Cubic AgEuHfWO6 from first principles

AgEuHfWO6 was derived from NaEuHfWO6 (F-43m) by replacing Na by Ag.

Method
PBEsol: plane-wave DFT (our DFT code), gave the structure
PBEsol+U: plane-wave DFT (VASP; U = 6 eV on Eu f), at the PBEsol geometry
SevenNet-0: machine-learned potential, relaxed for itself

Computing times, on virtual CPUs of a shared Intel Xeon (Granite Rapids) server
Method | k-points | One run
PBEsol (our DFT code) | 7×7×7 | 3.1 min on 1 CPU
r2SCAN (VASP) | 7×7×7 | not given
SevenNet-0 | n/a | under 1 s on 1 CPU
One run is the wall time to compute the 10-atom cell from scratch, at fixed geometry with those k-points, plus any analysis of its bands, orbitals and charges, which differs between methods.

A machine-learned potential finds that this structure, once disturbed, distorts and gains at least 31 meV per atom. The density of states is a broadened average over interpolated bands, and can be 20% or more from the value at the Fermi level itself. The orbitals' densities at the program's own Fermi level add up to more than the PBEsol density of states. Two such values in three are over 10% too low, and some by half. PBEsol often misses the gap of magnetic compounds like this one. PBEsol: Without U the 4f levels lie too near the Fermi level. PBEsol+U: An open 4f shell can settle in one of several states. Bulk AgEuHfWO6 was computed with parallel spins. At its relaxed geometry under PBEsol, the lower of two antiparallel starts ends within 15 meV per magnetic atom, so the true order is left open.

Structure
data_AgEuHfWO6
_symmetry_space_group_name_H-M 'F-43m'
_symmetry_Int_Tables_number 216
_cell_length_a 7.99
_cell_length_b 7.99
_cell_length_c 7.99
_cell_angle_alpha 90
_cell_angle_beta 90
_cell_angle_gamma 90
loop_
_atom_site_label
_atom_site_fract_x
_atom_site_fract_y
_atom_site_fract_z
O1 0 0 0.2574
Ag1 0.25 0.25 0.75
Eu1 0.25 0.25 0.25
Hf1 0 0 0
W1 0 0 0.5

Properties
Property | PBEsol | PBEsol+U | SevenNet-0
Formation energy (eV/atom) | −2.401 | n/a | n/a
Spin moment per atom (μB) | 0.68 | 0.70 | n/a
Volume per atom (Å³) | 12.75 | n/a | 13.36
Density of states at E_F (states/eV per atom) | 0.36 | 0.24 | n/a

It has no band gap in PBEsol, and the states at the Fermi level are mainly Eu f and W d.

Stability
At 0 K, SevenNet-0 finds it unstable, with imaginary vibration at the zone centre (down to 171i cm⁻¹).